Crystal record: Mg2Zn3Se2Te3 (R3m)

The starting structure is that of ZnTe (F-43m), with 2/5 of the Zn replaced by Mg and 2/5 of the Te replaced by Se in one ordered arrangement.

We optimised the atoms and lattice with plane-wave PBE, keeping the symmetry. We then ran the hybrid HSE06 on the result. For comparison we relaxed it with the machine-learned potential PET-OMAD-S and r2SCAN.

Computing times, on virtual CPUs of a shared Intel Xeon (Granite Rapids) server
Method | k-points | One run
PBE | 6×6×6 | 78 s on 1 CPU
r2SCAN | 6×6×6 | 4.2 min on 1 CPU
HSE06 | 4×4×4 | 3.5 min on 6 CPUs
PET-OMAD-S | n/a | under 1 s on 1 CPU
One run is the wall time to compute the 10-atom cell from scratch, at fixed geometry with those k-points, plus any analysis of its bands, orbitals and charges, which differs between methods.

Spin-orbit coupling is left out of the properties listed below, though the crystal holds Te.

data_Mg2Zn3Se2Te3
_symmetry_space_group_name_H-M 'R3m'
_symmetry_Int_Tables_number 160
_cell_length_a 4.326
_cell_length_b 4.326
_cell_length_c 53.018
_cell_angle_alpha 90
_cell_angle_beta 90
_cell_angle_gamma 120
loop_
_atom_site_label
_atom_site_fract_x
_atom_site_fract_y
_atom_site_fract_z
Mg1 0 0 0.6984
Mg2 0 0 0.0959
Zn1 0 0 0.5008
Zn2 0 0 0.9017
Zn3 0 0 0.3026
Se1 0 0 0.0471
Se2 0 0 0.6494
Te1 0 0 0.4506
Te2 0 0 0.8514
Te3 0 0 0.2522

At 0 K, PBE finds no imaginary vibration at the zone centre.

Property | PBE | HSE06 | PET-OMAD-S | r2SCAN
Band gap (eV) | 0.68 | 1.58 | n/a | 1.20
Formation energy (eV/atom) | −0.730 | n/a | −0.679 | −0.871
Volume per atom (Å³) | 28.64 | n/a | 27.40 | 27.82
Bulk modulus (GPa) | 43 | n/a | 46 | n/a
Harmonic-mean electron mass (m_e) | 0.116 | n/a | n/a | 0.165
Harmonic-mean hole mass (m_e) | 0.28 | n/a | n/a | 0.35
Shear modulus (GPa) | 19 | n/a | 18 | n/a
Debye temperature from elasticity (K) | 223 | n/a | 215 | n/a

In PBE the gap is direct.